Relaxed structures: Ba2PdH4

In Ba2PdH4, every Ba atom was replaced by Mg or Sr. Each began in the structure of Ba2PdH4, and the atoms and the lattice relaxed within its symmetry.

Ba2PdH4 (I4/mmm), relaxed in LDA (GPAW):
{"group": "I4/mmm", "cell": {"a": 3.989, "c": 14.373}, "sites": [["Ba", "4e", 0, 0, 0.3606], ["H", "4d", 0, 0.5, 0.25], ["H", "4e", 0, 0, 0.1155], ["Pd", "2a", 0, 0, 0]]}

Ba2PdH4 (I4/mmm), relaxed in SCAN (VASP):
{"group": "I4/mmm", "cell": {"a": 4.08, "c": 14.836}, "sites": [["Ba", "4e", 0, 0, 0.3584], ["H", "4d", 0, 0.5, 0.25], ["H", "4e", 0, 0, 0.1117], ["Pd", "2a", 0, 0, 0]]}

Mg2PdH4 (I4/mmm), relaxed in LDA (GPAW):
{"group": "I4/mmm", "cell": {"a": 3.075, "c": 12.753}, "sites": [["H", "4d", 0, 0.5, 0.25], ["H", "4e", 0, 0, 0.127], ["Mg", "4e", 0, 0, 0.3504], ["Pd", "2a", 0, 0, 0]]}

Mg2PdH4 (I4/mmm), relaxed in SCAN (VASP):
{"group": "I4/mmm", "cell": {"a": 3.115, "c": 12.868}, "sites": [["H", "4d", 0, 0.5, 0.25], ["H", "4e", 0, 0, 0.1253], ["Mg", "4e", 0, 0, 0.3446], ["Pd", "2a", 0, 0, 0]]}

Sr2PdH4 (I4/mmm), relaxed in PBEsol (VASP):
{"group": "I4/mmm", "cell": {"a": 3.775, "c": 14.096}, "sites": [["H", "4d", 0, 0.5, 0.25], ["H", "4e", 0, 0, 0.1183], ["Pd", "2a", 0, 0, 0], ["Sr", "4e", 0, 0, 0.3539]]}

Sr2PdH4 (I4/mmm), relaxed in LDA (GPAW):
{"group": "I4/mmm", "cell": {"a": 3.727, "c": 13.88}, "sites": [["H", "4d", 0, 0.5, 0.25], ["H", "4e", 0, 0, 0.1192], ["Pd", "2a", 0, 0, 0], ["Sr", "4e", 0, 0, 0.355]]}

Sr2PdH4 (I4/mmm), relaxed in SCAN (VASP):
{"group": "I4/mmm", "cell": {"a": 3.816, "c": 14.279}, "sites": [["H", "4d", 0, 0.5, 0.25], ["H", "4e", 0, 0, 0.1156], ["Pd", "2a", 0, 0, 0], ["Sr", "4e", 0, 0, 0.3534]]}

Sr2PdH4 (I4/mmm), held on the lattice of Ba2PdH4, relaxed in r2SCAN (our DFT code):
{"group": "I4/mmm", "cell": {"a": 4.089, "c": 14.924}, "sites": [["H", "4d", 0, 0.5, 0.25], ["H", "4e", 0, 0, 0.112], ["Pd", "2a", 0, 0, 0], ["Sr", "4e", 0, 0, 0.349]]}

Sr2PdH4 (I4/mmm), held on the lattice of Ba2PdH4, relaxed in PBEsol (VASP):
{"group": "I4/mmm", "cell": {"a": 4.022, "c": 14.519}, "sites": [["H", "4d", 0, 0.5, 0.25], ["H", "4e", 0, 0, 0.1153], ["Pd", "2a", 0, 0, 0], ["Sr", "4e", 0, 0, 0.3505]]}

Sr2PdH4 (I4/mmm), held on the lattice of Ba2PdH4, relaxed in LDA (GPAW):
{"group": "I4/mmm", "cell": {"a": 3.989, "c": 14.372}, "sites": [["H", "4d", 0, 0.5, 0.25], ["H", "4e", 0, 0, 0.1155], ["Pd", "2a", 0, 0, 0], ["Sr", "4e", 0, 0, 0.3513]]}

Sr2PdH4 (I4/mmm), held on the lattice of Ba2PdH4, relaxed in SCAN (VASP):
{"group": "I4/mmm", "cell": {"a": 4.08, "c": 14.836}, "sites": [["H", "4d", 0, 0.5, 0.25], ["H", "4e", 0, 0, 0.1119], ["Pd", "2a", 0, 0, 0], ["Sr", "4e", 0, 0, 0.3498]]}
